Relaxed structures: Ti3Rh5

The amount of Pd in Ti3Rh5 was varied, by putting it in place of one Rh atom (next to 6 Rh and 6 Ti) in cells of 32 and 16 atoms. In each cell the atoms and the lattice relaxed.

Ti3Rh5 (Pbam), relaxed in PBE (VASP):
{"group": "Pbam", "cell": {"a": 5.408, "b": 10.5, "c": 4.121}, "sites": [["Rh", "2c", 0, 0.5, 0], ["Rh", "4g", 0.102, 0.2365, 0], ["Rh", "4h", 0.1869, 0.8928, 0.5], ["Ti", "2a", 0, 0, 0], ["Ti", "4h", 0.1613, 0.6437, 0.5]]}

Pd substituting for Rh (next to 6 Rh and 6 Ti) in Ti3Rh5 (Pbam), 5% Pd, relaxed in PBE (VASP):
{"group": "C2/m", "cell": {"a": 10.834, "b": 8.228, "c": 10.532, "beta": 90.4}, "sites": [["Pd", "2c", 0, 0, 0.5], ["Rh", "2d", 0, 0.5, 0.5], ["Rh", "4i", 0.048, 0, 0.7637], ["Rh", "4i", 0.0491, 0.5, 0.7627], ["Rh", "4i", 0.2013, 0, 0.2634], ["Rh", "4i", 0.2021, 0.5, 0.2624], ["Rh", "4i", 0.2492, 0.5, 0.9993], ["Rh", "8j", 0.0946, 0.2501, 0.1068], ["Rh", "8j", 0.1553, 0.2475, 0.6064], ["Ti", "2a", 0, 0, 0], ["Ti", "2b", 0, 0.5, 0], ["Ti", "4i", 0.2462, 0.5, 0.5032], ["Ti", "8j", 0.0836, 0.2529, 0.3538], ["Ti", "8j", 0.1679, 0.2493, 0.8562]]}

Pd substituting for Rh (next to 6 Rh and 6 Ti) in Ti3Rh5 (Pbam), 10% Pd, relaxed in PBE (VASP):
16
Lattice="0 0 4.1116 5.4227 0.0361 0 0.0697 10.5609 0" pbc="T T T"
Ti 0 0 0
Rh 2.711 0.018 0
Rh 0.525 2.503 0
Rh 3.236 2.798 0
Pd 0.035 5.28 0
Ti 2.746 5.299 0
Rh 2.257 7.799 0
Rh 4.967 8.094 0
Rh 4.396 1.153 2.056
Ti 1.819 1.53 2.056
Ti 4.513 3.739 2.056
Rh 1.7 4.179 2.056
Rh 3.793 6.418 2.056
Ti 0.98 6.858 2.056
Ti 3.673 9.067 2.056
Rh 1.096 9.444 2.056
